Relaxed structures: Ga7P3As2Sb2

The amount of Ge in Ga7P3As2Sb2 was varied, by putting it in place of one Ga atom (site 3 of 7) in cells of 28 and 14 atoms. In each cell the atoms and the lattice relaxed.

Ga7P3As2Sb2 (Cm), relaxed in PBEsol:
{"group": "Cm", "cell": {"a": 17.521, "b": 4.027, "c": 9.853, "beta": 112.11}, "sites": [["As", "2a", 0.2821, 0, 0.6058], ["As", "2a", 0.4255, 0, 0.0478], ["Ga", "2a", 0.0812, 0.5, 0.7141], ["Ga", "2a", 0.138, 0, 0.4387], ["Ga", "2a", 0.2255, 0.5, 0.1314], ["Ga", "2a", 0.2861, 0, 0.8588], ["Ga", "2a", 0.3459, 0.5, 0.5497], ["Ga", "2a", 0.4302, 0, 0.3016], ["Ga", "2a", 0.4929, 0.5, 0.005], ["P", "2a", 0.071, 0.5, 0.4677], ["P", "2a", 0.2191, 0.5, 0.8866], ["P", "2a", 0.359, 0.5, 0.319], ["Sb", "2a", 0.1468, 0, 0.1798], ["Sb", "2a", 0.4968, 0.5, 0.7441]]}

Ge substituting for Ga (site 3 of 7) in Ga7P3As2Sb2 (Cm), 7.14% Ge, relaxed in r2SCAN:
28
Lattice="0.0309 -8.1436 -0.0077 -8.7699 -2.0024 0.0047 -5.0827 2.0466 -9.1725" pbc="T T T"
P -9.32 -4.044 -8.139
P -9.339 0.039 -8.143
Ga -10.598 -6.076 -7.878
Ga -10.59 -2.008 -7.879
Sb -5.947 -6.089 -6.841
Sb -5.967 -2.006 -6.82
Ga -7.535 -4.056 -6.56
Ga -7.563 0.025 -6.558
As -11.467 -6.065 -5.557
As -11.484 -1.988 -5.55
Ga -4.022 -6.089 -5.049
Ga -4.034 -2.039 -5.04
P -8.271 -8.065 -4.302
P -8.272 -4.095 -4.298
Ga -9.565 -6.079 -4.025
Ge -9.531 -2.009 -4.021
P -5.104 -6.093 -2.935
P -5.13 -2.017 -2.931
Ga -6.415 -8.122 -2.756
Ga -6.422 -4.066 -2.749
Sb -1.892 -4.056 -1.652
Sb -1.91 0.018 -1.63
Ga -3.451 -6.082 -1.222
Ga -3.469 -2.035 -1.226
As -7.268 -8.11 -0.431
As -7.276 -4.052 -0.422
Ga -8.616 -6.082 -0.035
Ga -8.601 -2.015 -0.039

Ge substituting for Ga (site 3 of 7) in Ga7P3As2Sb2 (Cm), 7.14% Ge, relaxed in PBEsol:
28
Lattice="0.0334 -8.1218 -0.0087 -8.7413 -1.9942 0.0063 -5.0652 2.0417 -9.151" pbc="T T T"
P -9.288 -4.032 -8.12
P -9.309 0.042 -8.122
Ga -10.56 -6.058 -7.864
Ga -10.551 -2.001 -7.866
Sb -5.924 -6.071 -6.814
Sb -5.936 -1.997 -6.801
Ga -7.508 -4.038 -6.547
Ga -7.538 0.022 -6.545
As -11.426 -6.046 -5.548
As -11.446 -1.98 -5.542
Ga -4 -6.073 -5.027
Ga -4.011 -2.035 -5.018
P -8.241 -8.051 -4.294
P -8.245 -4.071 -4.29
Ga -9.528 -6.061 -4.015
Ge -9.505 -2.003 -4.005
P -5.092 -6.074 -2.928
P -5.112 -2.01 -2.922
Ga -6.39 -8.104 -2.757
Ga -6.399 -4.049 -2.748
Sb -1.887 -4.044 -1.651
Sb -1.908 0.021 -1.619
Ga -3.446 -6.063 -1.218
Ga -3.461 -2.03 -1.218
As -7.242 -8.086 -0.437
As -7.252 -4.039 -0.426
Ga -8.585 -6.065 -0.035
Ga -8.572 -2.008 -0.03

Ge substituting for Ga (site 3 of 7) in Ga7P3As2Sb2 (Cm), 14.3% Ge, relaxed in r2SCAN:
14
Lattice="0 -4.2048 0 8.5986 2.1023 0.023 -3.5962 0 9.0814" pbc="T T T"
P 4.418 0 1.031
Ga 3.224 -2.102 1.286
Sb -0.893 0 2.339
Ga 6.182 0 2.622
As 2.325 -2.102 3.609
Ga 1.058 0 4.11
P 5.384 0 4.864
Ge 4.296 -2.102 5.089
P -0.079 0 6.185
Ga -1.329 -2.102 6.35
Sb 3.115 -2.102 7.455
Ga 1.6 0 7.86
As -2.158 -2.102 8.678
Ga -3.422 0 9.041

Ge substituting for Ga (site 3 of 7) in Ga7P3As2Sb2 (Cm), 14.3% Ge, relaxed in PBEsol:
14
Lattice="0 -4.1869 0 8.5867 2.0934 0.0211 -3.5932 0 9.0504" pbc="T T T"
P 4.402 0 1.028
Ga 3.225 -2.093 1.269
Sb -0.888 0 2.337
Ga 6.173 0 2.598
As 2.307 -2.093 3.581
Ga 1.061 0 4.104
P 5.392 0 4.845
Ge 4.258 -2.094 5.078
P -0.085 0 6.166
Ga -1.304 -2.093 6.322
Sb 3.104 -2.094 7.45
Ga 1.585 0 7.838
As -2.155 -2.093 8.638
Ga -3.403 0 9.013
